Relaxed structures: C4H6O2

In C4H6O2, every O atom was replaced by S, Se or Te. Each began in the structure of C4H6O2, and the atoms and the lattice relaxed within its symmetry.

C4H6O2 (P21/c), relaxed in HSE06+D3 (VASP):
{"group": "P2_1/c", "cell": {"a": 3.89, "b": 13.718, "c": 8.438, "beta": 103.28}, "sites": [["C", "4e", 0.2448, 0.581, 0.1708], ["C", "4e", 0.3223, 0.1079, 0.0751], ["C", "4e", 0.3527, 0.7484, 0.7839], ["C", "4e", 0.4387, 0.6457, 0.3014], ["H", "4e", 0.0743, 0.7356, 0.78], ["H", "4e", 0.1744, 0.1538, 0.9789], ["H", "4e", 0.1788, 0.0504, 0.5923], ["H", "4e", 0.269, 0.0305, 0.0679], ["H", "4e", 0.4033, 0.7195, 0.6708], ["H", "4e", 0.4909, 0.2077, 0.6141], ["O", "4e", 0.0258, 0.6145, 0.0538], ["O", "4e", 0.3204, 0.0121, 0.6873]]}

C4H6O2 (P21/c), relaxed in rVV10 (our DFT code):
{"group": "P2_1/c", "cell": {"a": 3.803, "b": 13.778, "c": 8.388, "beta": 102.47}, "sites": [["C", "4e", 0.2501, 0.5823, 0.1738], ["C", "4e", 0.3149, 0.109, 0.0675], ["C", "4e", 0.3586, 0.747, 0.7881], ["C", "4e", 0.4451, 0.6467, 0.3062], ["H", "4e", 0.0722, 0.7339, 0.7843], ["H", "4e", 0.1672, 0.1551, 0.9705], ["H", "4e", 0.1872, 0.0492, 0.5923], ["H", "4e", 0.2615, 0.0314, 0.0588], ["H", "4e", 0.4133, 0.7183, 0.6735], ["H", "4e", 0.4827, 0.2061, 0.6094], ["O", "4e", 0.023, 0.6157, 0.0568], ["O", "4e", 0.3345, 0.0116, 0.6888]]}

C4H6O2 (P21/c), relaxed in r2SCAN+D3(BJ) (our DFT code):
{"group": "P2_1/c", "cell": {"a": 3.81, "b": 13.67, "c": 8.412, "beta": 101.85}, "sites": [["C", "4e", 0.2467, 0.5808, 0.1705], ["C", "4e", 0.3201, 0.1068, 0.0762], ["C", "4e", 0.3531, 0.7485, 0.7843], ["C", "4e", 0.4404, 0.6451, 0.3012], ["H", "4e", 0.0695, 0.736, 0.782], ["H", "4e", 0.1726, 0.1527, 0.9806], ["H", "4e", 0.181, 0.0499, 0.5897], ["H", "4e", 0.2669, 0.0292, 0.0699], ["H", "4e", 0.406, 0.7199, 0.6704], ["H", "4e", 0.4903, 0.2075, 0.615], ["O", "4e", 0.0252, 0.6148, 0.0558], ["O", "4e", 0.3261, 0.0128, 0.6849]]}

C4H6O2 (P21/c), relaxed in r2SCAN+D3(BJ)-ATM (our DFT code):
{"group": "P2_1/c", "cell": {"a": 3.825, "b": 13.691, "c": 8.458, "beta": 102.02}, "sites": [["C", "4e", 0.246, 0.5808, 0.17], ["C", "4e", 0.3213, 0.1068, 0.0777], ["C", "4e", 0.3527, 0.7488, 0.7835], ["C", "4e", 0.4397, 0.645, 0.3002], ["H", "4e", 0.0701, 0.7363, 0.7809], ["H", "4e", 0.1742, 0.1527, 0.9824], ["H", "4e", 0.1804, 0.0497, 0.5897], ["H", "4e", 0.268, 0.0292, 0.0713], ["H", "4e", 0.4052, 0.7201, 0.6703], ["H", "4e", 0.4909, 0.2079, 0.6161], ["O", "4e", 0.0252, 0.6147, 0.0557], ["O", "4e", 0.3249, 0.0127, 0.6845]]}

C4H6S2 (P21/c), relaxed in HSE06+D3 (VASP):
{"group": "P2_1/c", "cell": {"a": 4.078, "b": 19.092, "c": 7.806, "beta": 107.37}, "sites": [["C", "4e", 0.1724, 0.132, 0.0098], ["C", "4e", 0.4026, 0.5977, 0.2075], ["C", "4e", 0.4085, 0.1508, 0.1627], ["C", "4e", 0.4916, 0.2262, 0.2069], ["H", "4e", 0.0321, 0.1714, 0.9166], ["H", "4e", 0.1106, 0.078, 0.972], ["H", "4e", 0.2464, 0.7379, 0.2935], ["H", "4e", 0.2809, 0.0182, 0.6234], ["H", "4e", 0.3156, 0.2401, 0.6088], ["H", "4e", 0.4764, 0.2388, 0.3405], ["S", "4e", 0.1016, 0.6196, 0.0242], ["S", "4e", 0.4764, 0.0118, 0.2396]]}

C4H6S2 (P21/c), relaxed in rVV10 (our DFT code):
{"group": "P2_1/c", "cell": {"a": 3.953, "b": 19.04, "c": 7.534, "beta": 105.86}, "sites": [["C", "4e", 0.1665, 0.1316, 0.9994], ["C", "4e", 0.4027, 0.1501, 0.1592], ["C", "4e", 0.4091, 0.5965, 0.2074], ["C", "4e", 0.4859, 0.2262, 0.2061], ["H", "4e", 0.026, 0.1716, 0.9038], ["H", "4e", 0.1059, 0.0772, 0.9584], ["H", "4e", 0.244, 0.7386, 0.2969], ["H", "4e", 0.2814, 0.0218, 0.6225], ["H", "4e", 0.3048, 0.2395, 0.6069], ["H", "4e", 0.4684, 0.2384, 0.3456], ["S", "4e", 0.0985, 0.6186, 0.0172], ["S", "4e", 0.4602, 0.0092, 0.2402]]}

C4H6S2 (P21/c), relaxed in r2SCAN+D3(BJ) (our DFT code):
{"group": "P2_1/c", "cell": {"a": 3.937, "b": 19.128, "c": 7.547, "beta": 105.51}, "sites": [["C", "4e", 0.1701, 0.1319, 0.0068], ["C", "4e", 0.4066, 0.5968, 0.2043], ["C", "4e", 0.4068, 0.15, 0.1638], ["C", "4e", 0.4936, 0.2252, 0.2103], ["H", "4e", 0.0314, 0.1716, 0.9125], ["H", "4e", 0.107, 0.0781, 0.9672], ["H", "4e", 0.2361, 0.7365, 0.2925], ["H", "4e", 0.2835, 0.0197, 0.6203], ["H", "4e", 0.3163, 0.2407, 0.6123], ["H", "4e", 0.476, 0.2372, 0.3486], ["S", "4e", 0.1005, 0.6184, 0.0159], ["S", "4e", 0.4654, 0.0108, 0.2423]]}

C4H6S2 (P21/c), relaxed in r2SCAN+D3(BJ)-ATM (our DFT code):
{"group": "P2_1/c", "cell": {"a": 3.959, "b": 19.136, "c": 7.603, "beta": 105.6}, "sites": [["C", "4e", 0.1713, 0.1315, 0.0081], ["C", "4e", 0.4061, 0.5968, 0.2048], ["C", "4e", 0.4073, 0.1498, 0.1638], ["C", "4e", 0.4934, 0.225, 0.2092], ["H", "4e", 0.0329, 0.171, 0.9141], ["H", "4e", 0.1085, 0.0777, 0.9693], ["H", "4e", 0.2376, 0.7363, 0.2932], ["H", "4e", 0.2833, 0.0196, 0.6201], ["H", "4e", 0.3171, 0.241, 0.6111], ["H", "4e", 0.4752, 0.2374, 0.3462], ["S", "4e", 0.1009, 0.6186, 0.0181], ["S", "4e", 0.467, 0.0107, 0.2429]]}

C4H6Se2 (P21/c), relaxed in HSE06+D3 (VASP):
{"group": "P2_1/c", "cell": {"a": 4.204, "b": 15.7, "c": 9.94, "beta": 99.56}, "sites": [["C", "4e", 0.2753, 0.104, 0.0556], ["C", "4e", 0.3947, 0.5917, 0.2176], ["C", "4e", 0.443, 0.1416, 0.1663], ["C", "4e", 0.4702, 0.2366, 0.1742], ["H", "4e", 0.1522, 0.1417, 0.9715], ["H", "4e", 0.2528, 0.0444, 0.5954], ["H", "4e", 0.2572, 0.0354, 0.0446], ["H", "4e", 0.2779, 0.7435, 0.8115], ["H", "4e", 0.3436, 0.2351, 0.5805], ["H", "4e", 0.3692, 0.2391, 0.7611], ["Se", "4e", 0.124, 0.6401, 0.0817], ["Se", "4e", 0.4983, 0.0245, 0.716]]}

C4H6Se2 (P21/c), relaxed in rVV10 (our DFT code):
{"group": "P2_1/c", "cell": {"a": 4.104, "b": 15.464, "c": 9.689, "beta": 98.31}, "sites": [["C", "4e", 0.2678, 0.1031, 0.0471], ["C", "4e", 0.402, 0.5904, 0.2193], ["C", "4e", 0.4368, 0.141, 0.1617], ["C", "4e", 0.4641, 0.2383, 0.1697], ["H", "4e", 0.1439, 0.142, 0.9615], ["H", "4e", 0.2504, 0.0331, 0.0348], ["H", "4e", 0.2552, 0.0498, 0.5921], ["H", "4e", 0.2772, 0.7411, 0.8129], ["H", "4e", 0.3442, 0.233, 0.572], ["H", "4e", 0.3495, 0.2367, 0.7576], ["Se", "4e", 0.1212, 0.6407, 0.0794], ["Se", "4e", 0.4821, 0.529, 0.7865]]}

C4H6Se2 (P21/c), relaxed in r2SCAN+D3(BJ) (our DFT code):
{"group": "P2_1/c", "cell": {"a": 4.094, "b": 15.361, "c": 9.823, "beta": 98.11}, "sites": [["C", "4e", 0.2737, 0.1032, 0.054], ["C", "4e", 0.3979, 0.5909, 0.2175], ["C", "4e", 0.4413, 0.1416, 0.1656], ["C", "4e", 0.4699, 0.2387, 0.1732], ["H", "4e", 0.1519, 0.142, 0.9697], ["H", "4e", 0.2558, 0.0332, 0.0429], ["H", "4e", 0.2579, 0.0479, 0.5926], ["H", "4e", 0.2722, 0.7411, 0.8127], ["H", "4e", 0.3456, 0.2324, 0.5788], ["H", "4e", 0.3625, 0.2363, 0.7611], ["Se", "4e", 0.1229, 0.6411, 0.0813], ["Se", "4e", 0.4921, 0.5279, 0.7868]]}

C4H6Se2 (P21/c), relaxed in r2SCAN+D3(BJ)-ATM (our DFT code):
{"group": "P2_1/c", "cell": {"a": 4.115, "b": 15.426, "c": 9.857, "beta": 98.2}, "sites": [["C", "4e", 0.2749, 0.1028, 0.0551], ["C", "4e", 0.3968, 0.591, 0.2171], ["C", "4e", 0.4425, 0.1412, 0.1662], ["C", "4e", 0.471, 0.238, 0.1731], ["H", "4e", 0.1536, 0.1412, 0.9709], ["H", "4e", 0.2567, 0.033, 0.0445], ["H", "4e", 0.2569, 0.0472, 0.5921], ["H", "4e", 0.2725, 0.7419, 0.8129], ["H", "4e", 0.3471, 0.2335, 0.5788], ["H", "4e", 0.3642, 0.2369, 0.7605], ["Se", "4e", 0.1228, 0.6411, 0.0815], ["Se", "4e", 0.4945, 0.5275, 0.7875]]}
